Computed properties of Tl2SiSTe2 (I4mm)

This crystal was derived from In2GeSTe2 (I4mm; itself made from InTe by substitution) by replacing Ge by Si, then replacing In by Tl.

How was it computed?
The geometry is from PBEsol (VASP, 500 eV cutoff) under symmetry constraints. Values from the machine-learned potential PET-OMat-S follow a separate relaxation.

Computing times, on virtual CPUs of a shared AMD EPYC server
Method | k-points | One run
PBEsol (VASP) | 9×9×9 | 3.4 min on 2 CPUs
OFR2 (VASP) | 9×9×9 | 3.4 min on 6 CPUs
PET-OMat-S | n/a | under 1 s on 1 CPU
One run is the wall time to compute the 6-atom cell from scratch, at fixed geometry with those k-points, plus any analysis of its bands, orbitals and charges, which differs between methods.

A machine-learned potential finds that this structure, once disturbed, distorts and gains at least 13 meV per atom. The formation energy's elemental references include the S8 molecule. The density of states is a broadened average over interpolated bands, and can be 20% or more from the value at the Fermi level itself.

Where are the atoms?
The crystal is tetragonal (I4mm). Its primitive cell in POSCAR format:
Tl2SiSTe2
1.0
4.0757 -0.0001 0
-0.0001 4.0757 0
2.0379 -2.0379 10.8658
S Si Tl Te
1 1 2 2
Direct
0.1212 0.8788 0.7577
0.0245 0.9755 0.951
0.6647 0.3353 0.6707
0.3623 0.6377 0.2753
0.8264 0.1736 0.3473
0.501 0.499 0.998

What does the calculation predict?
Property | PBEsol | PET-OMat-S
Formation energy (eV/atom) | −0.127 | −0.143
Volume per atom (Å³) | 30.08 | 32.74
Density of states at E_F (states/eV per atom) | 0.28 | n/a

It has no band gap in PBEsol. r2SCAN in the program VASP has no result, as it relaxes the parent to another structure.

What is known of its stability?
At 0 K, PET-OMat-S finds it unstable, with imaginary vibration at the zone centre (down to 49i cm⁻¹).